Sc2Sb2Te3 (R-3m)

This crystal was modelled from Sc2Bi2Se3 (R-3m; itself made from Bi4Te3 by substitution) by replacing Se by Te, then replacing Bi by Sb.

We optimised the atoms and lattice with plane-wave PBE+D3(BJ) in VASP, keeping the symmetry.

Computing times, on virtual CPUs of a shared server
Method | k-points | One run
PBE+D3(BJ) (VASP) | 10×10×10 | 4.4 min on 4 CPUs
One run is the wall time to compute the 7-atom cell from scratch, at fixed geometry with those k-points, plus any analysis of its bands, orbitals and charges, which differs between methods.

A machine-learned potential finds that this structure, once disturbed, distorts and gains at least 393 meV per atom. The density of states is a broadened average over interpolated bands, and can be 20% or more from the value at the Fermi level itself.

data_Sc2Sb2Te3
_symmetry_space_group_name_H-M 'R-3m'
_symmetry_Int_Tables_number 166
_cell_length_a 3.825
_cell_length_b 3.825
_cell_length_c 46.471
_cell_angle_alpha 90
_cell_angle_beta 90
_cell_angle_gamma 120
loop_
_atom_site_label
_atom_site_fract_x
_atom_site_fract_y
_atom_site_fract_z
Sc1 0 0 0.1384
Te1 0 0 0
Te2 0 0 0.4331
Sb1 0 0 0.2878

Method | Formation energy (eV/atom) | Volume per atom (Å³) | Density of states at E_F (states/eV per atom)
PBE+D3(BJ) | −0.201 | 28.03 | 0.98

It has no band gap in PBE+D3(BJ), and the states at the Fermi level are mainly Sc d.